Relaxed structures: Pb8S5Se3

One point defect at a time was put into Pb8S5Se3: Se vacancy (site 1 of 3); Se interstitial. The perfect cell has 32 atoms. Its lattice was held, and the atoms relaxed.

A neutral Se vacancy (site 1 of 3) in Pb8S5Se3 (Pmm2), 32-atom cell, relaxed in r2SCAN:
31
Lattice="-4.2734 6.071 0 -4.2734 -6.071 0 4.2734 0 17.1064" pbc="T T T"
S -4.273 3.035 0.002
Pb -2.145 -3.035 2.095
S -6.41 0 2.082
S -2.137 0 2.082
Pb -2.128 3.035 2.095
S -4.273 -3.035 4.195
Pb -4.273 -0.002 4.174
Pb 0 0.002 4.174
S -4.273 3.035 4.208
Pb -2.122 -3.035 6.322
Pb -2.151 3.035 6.322
Se -6.41 0 6.41
Se -2.137 0 6.41
Se -4.273 -3.035 8.548
Se 0 -3.035 8.627
Pb -4.273 0.007 8.658
Pb 0 -0.007 8.658
Pb -2.21 -3.035 10.799
S -2.137 0 10.773
S 2.137 0 10.773
Pb -2.063 3.035 10.799
Se 0 -3.035 12.883
Pb -4.273 -0.095 12.864
Pb 0 0.095 12.864
Pb -2.208 -3.035 14.987
S -2.137 0 14.977
S 2.137 0 14.977
Pb -2.066 3.035 14.987
S 0 -3.035 17.04
Pb 0 -6.055 17.067
Pb 0 -0.016 17.067

A neutral Se vacancy (site 1 of 3) in Pb8S5Se3 (Pmm2), 32-atom cell, relaxed in PBEsol:
31
Lattice="-4.2205 5.9998 0 -4.2205 -5.9998 0 4.2205 0 16.8916" pbc="T T T"
S -4.221 3 0.013
Pb -2.121 -3 2.072
S -6.331 0 2.053
S -2.11 0 2.053
Pb -2.1 3 2.072
Pb -4.221 -0.002 4.123
Pb 0 0.002 4.123
S -4.221 3 4.145
S -4.221 -3 4.154
Pb -2.093 -3 6.234
Pb -2.128 3 6.234
Se -6.331 0 6.333
Se -2.11 0 6.333
Se -4.221 -3 8.426
Se 0 -3 8.54
Pb -4.221 0.002 8.551
Pb 0 -0.002 8.551
S -2.11 0 10.637
S 2.11 0 10.637
Pb -2.187 -3 10.652
Pb -2.034 3 10.652
Se 0 -3 12.72
Pb -4.221 -0.084 12.705
Pb 0 0.084 12.705
Pb -2.176 -3 14.811
S -2.11 0 14.786
S 2.11 0 14.786
Pb -2.044 3 14.811
S 0 -3 16.804
Pb -4.221 0.007 16.858
Pb 0 -0.007 16.858

A neutral Se interstitial in Pb8S5Se3 (Pmm2), 32-atom cell, relaxed in r2SCAN:
33
Lattice="-4.2734 6.071 0 -4.2734 -6.071 0 4.2734 0 17.1064" pbc="T T T"
S -4.316 -2.983 0.02
Pb -4.278 -0.006 0.025
Pb -0.042 -0.006 0.025
S -4.278 3.088 0.02
S -6.433 0.088 2.002
Pb -2.16 -3.082 2.09
S -2.16 0.077 2.071
Pb -2.16 2.97 2.092
Pb -4.339 -0.026 4.04
Pb 0.019 -0.026 4.04
S -4.291 -3.135 4.138
S -4.302 2.936 4.138
Se -2.16 -0.105 6.013
Pb -2.16 -3.152 6.217
Pb -2.16 2.991 6.197
Se -6.433 -0.102 6.29
Pb -4.059 -0.002 8.315
Pb -0.261 -0.002 8.315
Se -4.294 2.902 8.42
Se -0.026 2.902 8.42
Se -2.16 5.53 9.827
Pb -2.16 -2.872 10.602
S -2.16 -0.051 10.713
Pb -2.16 2.776 10.759
S 2.113 0.59 11.686
Se 0.003 -2.899 12.883
Se -0.05 3.172 12.883
Pb -4.109 0 13.078
Pb -0.211 0 13.078
S 2.113 0.134 15.046
Pb -2.16 -3.098 15.099
Pb -2.16 3.087 15.104
S -2.16 0.175 15.236

A neutral Se interstitial in Pb8S5Se3 (Pmm2), 32-atom cell, relaxed in PBEsol:
33
Lattice="-4.2205 5.9998 0 -4.2205 -5.9998 0 4.2205 0 16.8916" pbc="T T T"
S -4.256 -2.967 0.021
Pb -4.206 0.009 0.024
Pb -0.06 0.009 0.024
S -4.232 3.033 0.021
S -6.354 0.016 1.979
Pb -2.133 -3.011 2.056
S -2.133 0.016 2.057
Pb -2.133 2.972 2.058
Pb -4.304 -0.03 3.991
Pb 0.038 -0.03 3.991
S -4.239 -3.059 4.082
S -4.248 2.94 4.082
Se -2.133 -0.102 5.937
Pb -2.133 -3.101 6.135
Pb -2.133 2.958 6.108
Se -6.354 -0.092 6.24
Pb -3.989 0.009 8.219
Pb -0.277 0.009 8.219
Se -4.227 2.914 8.313
Se -0.04 2.914 8.313
Se -2.133 5.46 9.694
Pb -2.133 -2.851 10.446
S -2.133 -0.058 10.589
Pb -2.133 2.744 10.624
S 2.087 0.595 11.562
Se -0.011 -2.905 12.722
Se -0.035 3.094 12.722
Pb -4.041 -0.007 12.914
Pb -0.226 -0.007 12.914
S 2.087 0.097 14.847
Pb -2.133 -3.033 14.904
Pb -2.133 3.069 14.901
S -2.133 0.128 15.05
